Relaxed structures: TiH2

Biaxial strain was applied to TiH2 in the (001) plane. Positive strain is tensile. The atoms and the rest of the lattice relaxed, so that the only stress is the imposed one.

TiH2 (I4/mmm), relaxed in vdW-DF2 (SIESTA):
{"group": "I4/mmm", "cell": {"a": 3.236, "c": 4.381}, "sites": [["H", "4d", 0, 0.5, 0.25], ["Ti", "2a", 0, 0, 0]]}

TiH2 (I4/mmm), -1.6% biaxial strain in the (001) plane, relaxed in r2SCAN (VASP):
{"group": "I4/mmm", "cell": {"a": 3.148, "c": 4.281}, "sites": [["H", "4d", 0, 0.5, 0.25], ["Ti", "2a", 0, 0, 0]]}

TiH2 (I4/mmm), -1.6% biaxial strain in the (001) plane, relaxed in PBEsol (VASP):
{"group": "I4/mmm", "cell": {"a": 3.126, "c": 4.263}, "sites": [["H", "4d", 0, 0.5, 0.25], ["Ti", "2a", 0, 0, 0]]}

TiH2 (I4/mmm), -0.8% biaxial strain in the (001) plane, relaxed in r2SCAN (VASP):
{"group": "I4/mmm", "cell": {"a": 3.174, "c": 4.221}, "sites": [["H", "4d", 0, 0.5, 0.25], ["Ti", "2a", 0, 0, 0]]}

TiH2 (I4/mmm), -0.8% biaxial strain in the (001) plane, relaxed in PBEsol (VASP):
{"group": "I4/mmm", "cell": {"a": 3.151, "c": 4.193}, "sites": [["H", "4d", 0, 0.5, 0.25], ["Ti", "2a", 0, 0, 0]]}

TiH2 (I4/mmm), -0.8% biaxial strain in the (001) plane, relaxed in vdW-DF2 (SIESTA):
{"group": "I4/mmm", "cell": {"a": 3.21, "c": 4.449}, "sites": [["H", "4d", 0, 0.5, 0.25], ["Ti", "2a", 0, 0, 0]]}

TiH2 (I4/mmm), +0.8% biaxial strain in the (001) plane, relaxed in r2SCAN (VASP):
{"group": "I4/mmm", "cell": {"a": 3.225, "c": 4.136}, "sites": [["H", "4d", 0, 0.5, 0.25], ["Ti", "2a", 0, 0, 0]]}

TiH2 (I4/mmm), +0.8% biaxial strain in the (001) plane, relaxed in PBEsol (VASP):
{"group": "I4/mmm", "cell": {"a": 3.202, "c": 4.092}, "sites": [["H", "4d", 0, 0.5, 0.25], ["Ti", "2a", 0, 0, 0]]}

TiH2 (I4/mmm), +0.8% biaxial strain in the (001) plane, relaxed in vdW-DF2 (SIESTA):
{"group": "I4/mmm", "cell": {"a": 3.262, "c": 4.329}, "sites": [["H", "4d", 0, 0.5, 0.25], ["Ti", "2a", 0, 0, 0]]}

TiH2 (I4/mmm), +1.6% biaxial strain in the (001) plane, relaxed in r2SCAN (VASP):
{"group": "I4/mmm", "cell": {"a": 3.25, "c": 4.102}, "sites": [["H", "4d", 0, 0.5, 0.25], ["Ti", "2a", 0, 0, 0]]}

TiH2 (I4/mmm), +1.6% biaxial strain in the (001) plane, relaxed in PBEsol (VASP):
{"group": "I4/mmm", "cell": {"a": 3.227, "c": 4.052}, "sites": [["H", "4d", 0, 0.5, 0.25], ["Ti", "2a", 0, 0, 0]]}

TiH2 (I4/mmm), +1.6% biaxial strain in the (001) plane, relaxed in vdW-DF2 (SIESTA):
{"group": "I4/mmm", "cell": {"a": 3.288, "c": 4.288}, "sites": [["H", "4d", 0, 0.5, 0.25], ["Ti", "2a", 0, 0, 0]]}

TiH2 (I4/mmm), +1.6% biaxial strain in the (001) plane, other dimensions held, relaxed in r2SCAN (VASP):
{"group": "I4/mmm", "cell": {"a": 3.25, "c": 4.175}, "sites": [["H", "4d", 0, 0.5, 0.25], ["Ti", "2a", 0, 0, 0]]}

TiH2 (I4/mmm), +1.6% biaxial strain in the (001) plane, other dimensions held, relaxed in PBEsol (VASP):
{"group": "I4/mmm", "cell": {"a": 3.227, "c": 4.138}, "sites": [["H", "4d", 0, 0.5, 0.25], ["Ti", "2a", 0, 0, 0]]}

TiH2 (I4/mmm), +1.6% biaxial strain in the (001) plane, other dimensions held, relaxed in vdW-DF2 (SIESTA):
{"group": "I4/mmm", "cell": {"a": 3.288, "c": 4.381}, "sites": [["H", "4d", 0, 0.5, 0.25], ["Ti", "2a", 0, 0, 0]]}
